AuInCr4Se8 (F-43m)

AuInCr4Se8 was modelled from AuInCr4S8 (F-43m; itself made from CdCr2S4 by substitution) by replacing S by Se.

PBEsol: plane-wave DFT, gave the structure
MACE-MPA-0: machine-learned potential, relaxed for itself

Computing times, on virtual CPUs of a shared Intel Xeon (Granite Rapids) server
Method | k-points | One run
PBEsol | 6×6×6 | 2.3 min on 4 CPUs
r2SCAN | 6×6×6 | 3.9 min on 2 CPUs
MACE-MPA-0 | n/a | under 1 s on 1 CPU
One run is the wall time to compute the 14-atom cell from scratch, at fixed geometry with those k-points, plus any analysis of its bands, orbitals and charges, which differs between methods.

Bulk AuInCr4Se8 was computed with parallel spins. At its relaxed geometry under PBEsol, the lower of two antiparallel starts ends within 15 meV per magnetic atom, so the true order is left open.

Property | Method and value
Formation energy (eV/atom) | PBEsol gives −0.433, MACE-MPA-0 gives −0.489
Spin moment per atom (μB) | PBEsol gives 0.85
Volume per atom (Å³) | PBEsol gives 21.38, MACE-MPA-0 gives 22.61
Bulk modulus (GPa) | MACE-MPA-0 gives 65

It has no band gap in PBEsol.

At 0 K, MACE-MPA-0 finds no imaginary vibration at the zone centre.

The crystal is cubic (F-43m). Its primitive cell in fractional coordinates:
a, b, c = 7.509, 7.509, 7.509 Å; α, β, γ = 60°, 60°, 60°
Se 0.6406 0.0781 0.6406
Se 0.1116 0.1116 0.6651
Se 0.1116 0.1116 0.1116
Se 0.6651 0.1116 0.1116
Se 0.6406 0.6406 0.6406
Se 0.0781 0.6406 0.6406
Se 0.1116 0.6651 0.1116
Se 0.6406 0.6406 0.0781
Cr 0.8786 0.8786 0.8786
Cr 0.3643 0.8786 0.8786
Cr 0.8786 0.8786 0.3643
Cr 0.8786 0.3643 0.8786
In 0.5 0.5 0.5
Au 0.25 0.25 0.25

Cr has 6 Se at 2.48 to 2.54 Å; In has 4 Se at 2.59 Å; Au has 4 Se at 2.55 Å.